Relaxed structures: CoCuAs

In CoCuAs, every Cu atom was replaced by Fe, Pd or Pt. Each began in the structure of CoCuAs, and the atoms and the lattice relaxed within its symmetry.

CoCuAs (P4/nmm), spin-polarized, relaxed in r2SCAN (our DFT code):
{"group": "P4/nmm", "origin": 2, "cell": {"a": 3.749, "c": 5.6}, "sites": [["As", "2c", 0.25, 0.25, 0.2547], ["Co", "2a", 0.25, 0.75, 0], ["Cu", "2c", 0.25, 0.25, 0.6832]]}

CoFeAs (P4/nmm), spin-polarized, relaxed in PBEsol (our DFT code):
{"group": "P4/nmm", "origin": 2, "cell": {"a": 3.534, "c": 5.762}, "sites": [["As", "2c", 0.25, 0.25, 0.259], ["Co", "2a", 0.25, 0.75, 0], ["Fe", "2c", 0.25, 0.25, 0.6537]]}

CoFeAs (P4/nmm), spin-polarized, relaxed in r2SCAN-L (VASP):
{"group": "P4/nmm", "origin": 2, "cell": {"a": 3.588, "c": 5.853}, "sites": [["As", "2c", 0.25, 0.25, 0.2565], ["Co", "2a", 0.25, 0.75, 0], ["Fe", "2c", 0.25, 0.25, 0.6542]]}

CoPdAs (P4/nmm), relaxed in r2SCAN (our DFT code):
{"group": "P4/nmm", "origin": 2, "cell": {"a": 3.681, "c": 6.065}, "sites": [["As", "2c", 0.25, 0.25, 0.2287], ["Co", "2a", 0.25, 0.75, 0], ["Pd", "2c", 0.25, 0.25, 0.6324]]}

CoPdAs (P4/nmm), relaxed in PBEsol (our DFT code):
{"group": "P4/nmm", "origin": 2, "cell": {"a": 3.651, "c": 6.037}, "sites": [["As", "2c", 0.25, 0.25, 0.2318], ["Co", "2a", 0.25, 0.75, 0], ["Pd", "2c", 0.25, 0.25, 0.6346]]}

CoPdAs (P4/nmm), relaxed in r2SCAN-L (VASP):
{"group": "P4/nmm", "origin": 2, "cell": {"a": 3.706, "c": 6.115}, "sites": [["As", "2c", 0.25, 0.25, 0.2284], ["Co", "2a", 0.25, 0.75, 0], ["Pd", "2c", 0.25, 0.25, 0.6329]]}

CoPtAs (P4/nmm), unstable to distortion according to a learned potential, relaxed in r2SCAN-L (VASP):
{"group": "P4/nmm", "origin": 2, "cell": {"a": 3.753, "c": 6.003}, "sites": [["As", "2c", 0.25, 0.25, 0.2302], ["Co", "2a", 0.25, 0.75, 0], ["Pt", "2c", 0.25, 0.25, 0.6351]]}

CoPdAs (P4/nmm), held on the lattice of CoCuAs, relaxed in r2SCAN (our DFT code):
{"group": "P4/nmm", "origin": 2, "cell": {"a": 3.749, "c": 5.6}, "sites": [["As", "2c", 0.25, 0.25, 0.2286], ["Co", "2a", 0.25, 0.75, 0], ["Pd", "2c", 0.25, 0.25, 0.6458]]}

CoPdAs (P4/nmm), held on the lattice of CoCuAs, relaxed in PBEsol (our DFT code):
{"group": "P4/nmm", "origin": 2, "cell": {"a": 3.684, "c": 5.638}, "sites": [["As", "2c", 0.25, 0.25, 0.2324], ["Co", "2a", 0.25, 0.75, 0], ["Pd", "2c", 0.25, 0.25, 0.6453]]}

CoPdAs (P4/nmm), held on the lattice of CoCuAs, relaxed in r2SCAN-L (VASP):
{"group": "P4/nmm", "origin": 2, "cell": {"a": 3.754, "c": 5.656}, "sites": [["As", "2c", 0.25, 0.25, 0.2292], ["Co", "2a", 0.25, 0.75, 0], ["Pd", "2c", 0.25, 0.25, 0.6458]]}
